Computed properties of In2AlNP2 (P3m1)

The starting structure is that of InP (F-43m), with 1/3 of the P replaced by N and 1/3 of the In replaced by Al in one ordered arrangement.

Method
We optimised the atoms and lattice with plane-wave PBEsol in GPAW, keeping the symmetry. For comparison we relaxed it with the machine-learned potential MACE-MPA-0.

Computing times, on virtual CPUs of a shared server
Method | k-points | One run
PBEsol (GPAW) | 8×8×3 | 86 s on 2 CPUs
HSEsol (VASP) | 4×4×2 | not given
MACE-MPA-0 | n/a | under 1 s on 1 CPU
One run is the wall time to compute the 6-atom cell from scratch, at fixed geometry with those k-points, plus any analysis of its bands, orbitals and charges, which differs between methods.

The formation energy's elemental references include orthorhombic P.

Properties
Property | Method and value
Formation energy (eV/atom) | PBEsol gives −0.148, MACE-MPA-0 gives −0.167
Volume per atom (Å³) | PBEsol gives 20.23, MACE-MPA-0 gives 20.78
Bulk modulus (GPa) | PBEsol gives 87, MACE-MPA-0 gives 82
Highest TO phonon at Γ (cm⁻¹) | PBEsol gives 511, MACE-MPA-0 gives 496

It has no band gap in PBEsol.

Stability
At 0 K, PBEsol finds no imaginary vibration at the zone centre.

Structure
data_In2AlNP2
_symmetry_space_group_name_H-M 'P3m1'
_symmetry_Int_Tables_number 156
_cell_length_a 3.839
_cell_length_b 3.839
_cell_length_c 9.511
_cell_angle_alpha 90
_cell_angle_beta 90
_cell_angle_gamma 120
loop_
_atom_site_label
_atom_site_fract_x
_atom_site_fract_y
_atom_site_fract_z
N1 0 0 0.7482
Al1 0.3333 0.6667 0.3347
P1 0.6667 0.3333 0.4181
P2 0.3333 0.6667 0.0874
In1 0 0 0.9751
In2 0.6667 0.3333 0.6866

Al has 4 P at 2.35 Å.